Relaxed structures: Ir3PtGa4

In Ir3PtGa4, every Ir atom was replaced by Cu, Zn or Au. Each began in the structure of Ir3PtGa4, and the atoms and the lattice relaxed within its symmetry.

Ir3PtGa4 (P4/mmm), relaxed in vdW-DF2 (VASP):
{"group": "P4/mmm", "cell": {"a": 3.023, "c": 14.004}, "sites": [["Ga", "2h", 0.5, 0.5, 0.1215], ["Ga", "2h", 0.5, 0.5, 0.3645], ["Ir", "1a", 0, 0, 0], ["Ir", "2g", 0, 0, 0.2446], ["Pt", "1b", 0, 0, 0.5]]}

Ir3PtGa4 (P4/mmm), relaxed in r2SCAN+SOC (our DFT code):
{"group": "P4/mmm", "cell": {"a": 2.902, "c": 13.431}, "sites": [["Ga", "2h", 0.5, 0.5, 0.1218], ["Ga", "2h", 0.5, 0.5, 0.3661], ["Ir", "1a", 0, 0, 0], ["Ir", "2g", 0, 0, 0.2448], ["Pt", "1b", 0, 0, 0.5]]}

Ir3PtGa4 (P4/mmm), relaxed in HSE06 (our DFT code):
{"group": "P4/mmm", "cell": {"a": 2.897, "c": 13.442}, "sites": [["Ga", "2h", 0.5, 0.5, 0.1217], ["Ga", "2h", 0.5, 0.5, 0.3651], ["Ir", "1a", 0, 0, 0], ["Ir", "2g", 0, 0, 0.2446], ["Pt", "1b", 0, 0, 0.5]]}

Cu3PtGa4 (P4/mmm), unstable to distortion according to a learned potential, relaxed in PBEsol (our DFT code):
{"group": "P4/mmm", "cell": {"a": 2.752, "c": 14.501}, "sites": [["Cu", "1a", 0, 0, 0], ["Cu", "2g", 0, 0, 0.2483], ["Ga", "2h", 0.5, 0.5, 0.1241], ["Ga", "2h", 0.5, 0.5, 0.3685], ["Pt", "1b", 0, 0, 0.5]]}

Cu3PtGa4 (P4/mmm), unstable to distortion according to a learned potential, relaxed in r2SCAN+SOC (our DFT code):
{"group": "P4/mmm", "cell": {"a": 2.756, "c": 14.593}, "sites": [["Cu", "1a", 0, 0, 0], ["Cu", "2g", 0, 0, 0.2487], ["Ga", "2h", 0.5, 0.5, 0.1243], ["Ga", "2h", 0.5, 0.5, 0.3688], ["Pt", "1b", 0, 0, 0.5]]}

Cu3PtGa4 (P4/mmm), unstable to distortion according to a learned potential, relaxed in HSE06 (our DFT code):
{"group": "P4/mmm", "cell": {"a": 2.772, "c": 14.816}, "sites": [["Cu", "1a", 0, 0, 0], ["Cu", "2g", 0, 0, 0.2511], ["Ga", "2h", 0.5, 0.5, 0.1257], ["Ga", "2h", 0.5, 0.5, 0.3719], ["Pt", "1b", 0, 0, 0.5]]}

Zn3PtGa4 (P4/mmm), unstable to distortion according to a learned potential, relaxed in PBEsol (our DFT code):
{"group": "P4/mmm", "cell": {"a": 2.837, "c": 15.506}, "sites": [["Ga", "2h", 0.5, 0.5, 0.1277], ["Ga", "2h", 0.5, 0.5, 0.3831], ["Pt", "1b", 0, 0, 0.5], ["Zn", "1a", 0, 0, 0], ["Zn", "2g", 0, 0, 0.2571]]}

Zn3PtGa4 (P4/mmm), unstable to distortion according to a learned potential, relaxed in vdW-DF2 (VASP) (doubtful: it relaxed to a cell whose proportions differ from the given one's by over 8%):
{"group": "P4/mmm", "cell": {"a": 3.256, "c": 16.195}, "sites": [["Ga", "2h", 0.5, 0.5, 0.1344], ["Ga", "2h", 0.5, 0.5, 0.3985], ["Pt", "1b", 0, 0, 0.5], ["Zn", "1a", 0, 0, 0], ["Zn", "2g", 0, 0, 0.2648]]}

Zn3PtGa4 (P4/mmm), unstable to distortion according to a learned potential, relaxed in r2SCAN+SOC (our DFT code):
{"group": "P4/mmm", "cell": {"a": 2.833, "c": 15.642}, "sites": [["Ga", "2h", 0.5, 0.5, 0.1276], ["Ga", "2h", 0.5, 0.5, 0.3831], ["Pt", "1b", 0, 0, 0.5], ["Zn", "1a", 0, 0, 0], ["Zn", "2g", 0, 0, 0.257]]}

Zn3PtGa4 (P4/mmm), unstable to distortion according to a learned potential, relaxed in HSE06 (our DFT code):
{"group": "P4/mmm", "cell": {"a": 2.855, "c": 15.947}, "sites": [["Ga", "2h", 0.5, 0.5, 0.1283], ["Ga", "2h", 0.5, 0.5, 0.387], ["Pt", "1b", 0, 0, 0.5], ["Zn", "1a", 0, 0, 0], ["Zn", "2g", 0, 0, 0.2599]]}

Au3PtGa4 (P4/mmm), unstable to distortion according to a learned potential, relaxed in PBEsol (our DFT code):
{"group": "P4/mmm", "cell": {"a": 3.39, "c": 11.347}, "sites": [["Au", "1a", 0, 0, 0], ["Au", "2g", 0, 0, 0.2542], ["Ga", "2h", 0.5, 0.5, 0.1268], ["Ga", "2h", 0.5, 0.5, 0.3825], ["Pt", "1b", 0, 0, 0.5]]}

Au3PtGa4 (P4/mmm), unstable to distortion according to a learned potential, relaxed in r2SCAN+SOC (our DFT code):
{"group": "P4/mmm", "cell": {"a": 3.43, "c": 11.238}, "sites": [["Au", "1a", 0, 0, 0], ["Au", "2g", 0, 0, 0.2534], ["Ga", "2h", 0.5, 0.5, 0.1263], ["Ga", "2h", 0.5, 0.5, 0.3818], ["Pt", "1b", 0, 0, 0.5]]}

Au3PtGa4 (P4/mmm), unstable to distortion according to a learned potential, relaxed in HSE06 (our DFT code):
{"group": "P4/mmm", "cell": {"a": 3.434, "c": 11.334}, "sites": [["Au", "1a", 0, 0, 0], ["Au", "2g", 0, 0, 0.2537], ["Ga", "2h", 0.5, 0.5, 0.1259], ["Ga", "2h", 0.5, 0.5, 0.3821], ["Pt", "1b", 0, 0, 0.5]]}

Cu3PtGa4 (P4/mmm), held on the lattice of Ir3PtGa4, relaxed in r2SCAN (our DFT code):
{"group": "P4/mmm", "cell": {"a": 2.901, "c": 13.428}, "sites": [["Cu", "1a", 0, 0, 0], ["Cu", "2g", 0, 0, 0.2473], ["Ga", "2h", 0.5, 0.5, 0.1233], ["Ga", "2h", 0.5, 0.5, 0.3687], ["Pt", "1b", 0, 0, 0.5]]}

Cu3PtGa4 (P4/mmm), held on the lattice of Ir3PtGa4, relaxed in PBEsol (our DFT code):
{"group": "P4/mmm", "cell": {"a": 2.899, "c": 13.352}, "sites": [["Cu", "1a", 0, 0, 0], ["Cu", "2g", 0, 0, 0.2476], ["Ga", "2h", 0.5, 0.5, 0.1234], ["Ga", "2h", 0.5, 0.5, 0.3688], ["Pt", "1b", 0, 0, 0.5]]}

Cu3PtGa4 (P4/mmm), held on the lattice of Ir3PtGa4, relaxed in vdW-DF2 (VASP):
{"group": "P4/mmm", "cell": {"a": 3.023, "c": 14.001}, "sites": [["Cu", "1a", 0, 0, 0], ["Cu", "2g", 0, 0, 0.2512], ["Ga", "2h", 0.5, 0.5, 0.124], ["Ga", "2h", 0.5, 0.5, 0.371], ["Pt", "1b", 0, 0, 0.5]]}

Cu3PtGa4 (P4/mmm), held on the lattice of Ir3PtGa4, relaxed in r2SCAN+SOC (our DFT code):
{"group": "P4/mmm", "cell": {"a": 2.902, "c": 13.431}, "sites": [["Cu", "1a", 0, 0, 0], ["Cu", "2g", 0, 0, 0.2471], ["Ga", "2h", 0.5, 0.5, 0.1232], ["Ga", "2h", 0.5, 0.5, 0.3688], ["Pt", "1b", 0, 0, 0.5]]}

Cu3PtGa4 (P4/mmm), held on the lattice of Ir3PtGa4, relaxed in HSE06 (our DFT code):
{"group": "P4/mmm", "cell": {"a": 2.896, "c": 13.445}, "sites": [["Cu", "1a", 0, 0, 0], ["Cu", "2g", 0, 0, 0.2492], ["Ga", "2h", 0.5, 0.5, 0.1243], ["Ga", "2h", 0.5, 0.5, 0.3711], ["Pt", "1b", 0, 0, 0.5]]}
